Relaxed structures: Pd5AuIn4

One point defect at a time was put into Pd5AuIn4: Pd vacancy (next to 4 Au, 4 In and 6 Pd); Au vacancy; Pd-on-Au antisite. The perfect cell has 40 atoms. Its lattice was held, and the atoms relaxed.

A neutral Pd vacancy (next to 4 Au, 4 In and 6 Pd) in Pd5AuIn4 (P4/mmm), 40-atom cell, relaxed in r2SCAN:
{"group": "I4mm", "cell": {"a": 6.534, "c": 32.156}, "sites": [["Au", "8c", 0.2384, 0.2384, 0.2479], ["In", "8c", 0.2455, 0.2455, 0.1551], ["In", "8c", 0.248, 0.248, 0.9489], ["In", "8c", 0.2482, 0.2482, 0.8458], ["In", "8c", 0.2486, 0.2486, 0.5518], ["Pd", "2a", 0, 0, 0.0024], ["Pd", "2a", 0, 0, 0.1034], ["Pd", "2a", 0, 0, 0.3023], ["Pd", "2a", 0, 0, 0.3986], ["Pd", "2a", 0, 0, 0.4983], ["Pd", "2a", 0, 0, 0.6027], ["Pd", "2a", 0, 0, 0.7007], ["Pd", "2a", 0, 0, 0.7975], ["Pd", "2a", 0, 0, 0.8969], ["Pd", "4b", 0, 0.5, 0.0006], ["Pd", "4b", 0, 0.5, 0.103], ["Pd", "4b", 0, 0.5, 0.1996], ["Pd", "4b", 0, 0.5, 0.2988], ["Pd", "4b", 0, 0.5, 0.3974]]}

A neutral Pd vacancy (next to 4 Au, 4 In and 6 Pd) in Pd5AuIn4 (P4/mmm), 40-atom cell, relaxed in PBEsol:
{"group": "I4mm", "cell": {"a": 6.501, "c": 31.827}, "sites": [["Au", "8c", 0.237, 0.237, 0.248], ["In", "8c", 0.2449, 0.2449, 0.1554], ["In", "8c", 0.2475, 0.2475, 0.8455], ["In", "8c", 0.2479, 0.2479, 0.9489], ["In", "8c", 0.2479, 0.2479, 0.5519], ["Pd", "2a", 0, 0, 0.0024], ["Pd", "2a", 0, 0, 0.1029], ["Pd", "2a", 0, 0, 0.3024], ["Pd", "2a", 0, 0, 0.3982], ["Pd", "2a", 0, 0, 0.4981], ["Pd", "2a", 0, 0, 0.6035], ["Pd", "2a", 0, 0, 0.7017], ["Pd", "2a", 0, 0, 0.7963], ["Pd", "2a", 0, 0, 0.8967], ["Pd", "4b", 0, 0.5, 0.0007], ["Pd", "4b", 0, 0.5, 0.1034], ["Pd", "4b", 0, 0.5, 0.2002], ["Pd", "4b", 0, 0.5, 0.2981], ["Pd", "4b", 0, 0.5, 0.3971]]}

A neutral Au vacancy in Pd5AuIn4 (P4/mmm), 40-atom cell, relaxed in r2SCAN:
{"group": "I4/mmm", "cell": {"a": 6.534, "c": 32.156}, "sites": [["Au", "2a", 0, 0, 0], ["Au", "4c", 0, 0.5, 0], ["In", "4e", 0, 0, 0.0944], ["In", "4e", 0, 0, 0.1987], ["In", "4e", 0, 0, 0.3018], ["In", "4e", 0, 0, 0.4048], ["In", "8g", 0, 0.5, 0.0955], ["In", "8g", 0, 0.5, 0.1985], ["Pd", "8f", 0.25, 0.25, 0.25], ["Pd", "16m", 0.2457, 0.2457, 0.4512], ["Pd", "16m", 0.2486, 0.2486, 0.147]]}

A neutral Au vacancy in Pd5AuIn4 (P4/mmm), 40-atom cell, relaxed in PBEsol:
{"group": "I4/mmm", "cell": {"a": 6.501, "c": 31.827}, "sites": [["Au", "2a", 0, 0, 0], ["Au", "4c", 0, 0.5, 0], ["In", "4e", 0, 0, 0.0936], ["In", "4e", 0, 0, 0.1986], ["In", "4e", 0, 0, 0.302], ["In", "4e", 0, 0, 0.4047], ["In", "8g", 0, 0.5, 0.0951], ["In", "8g", 0, 0.5, 0.1984], ["Pd", "8f", 0.25, 0.25, 0.25], ["Pd", "16m", 0.2442, 0.2442, 0.452], ["Pd", "16m", 0.248, 0.248, 0.1466]]}

A neutral Pd-on-Au antisite in Pd5AuIn4 (P4/mmm), 40-atom cell, relaxed in r2SCAN:
{"group": "I4/mmm", "cell": {"a": 6.534, "c": 32.156}, "sites": [["Au", "2a", 0, 0, 0], ["Au", "4c", 0, 0.5, 0], ["In", "4e", 0, 0, 0.0966], ["In", "4e", 0, 0, 0.1987], ["In", "4e", 0, 0, 0.3013], ["In", "4e", 0, 0, 0.4054], ["In", "8g", 0, 0.5, 0.0962], ["In", "8g", 0, 0.5, 0.1988], ["Pd", "2b", 0, 0, 0.5], ["Pd", "8f", 0.25, 0.25, 0.25], ["Pd", "16m", 0.2491, 0.2491, 0.3523], ["Pd", "16m", 0.2495, 0.2495, 0.0499]]}

A neutral Pd-on-Au antisite in Pd5AuIn4 (P4/mmm), 40-atom cell, relaxed in PBEsol:
{"group": "I4/mmm", "cell": {"a": 6.501, "c": 31.827}, "sites": [["Au", "2a", 0, 0, 0], ["Au", "4c", 0, 0.5, 0], ["In", "4e", 0, 0, 0.0963], ["In", "4e", 0, 0, 0.1986], ["In", "4e", 0, 0, 0.3013], ["In", "4e", 0, 0, 0.4056], ["In", "8g", 0, 0.5, 0.096], ["In", "8g", 0, 0.5, 0.1988], ["Pd", "2b", 0, 0, 0.5], ["Pd", "8f", 0.25, 0.25, 0.25], ["Pd", "16m", 0.2491, 0.2491, 0.3526], ["Pd", "16m", 0.2497, 0.2497, 0.0493]]}
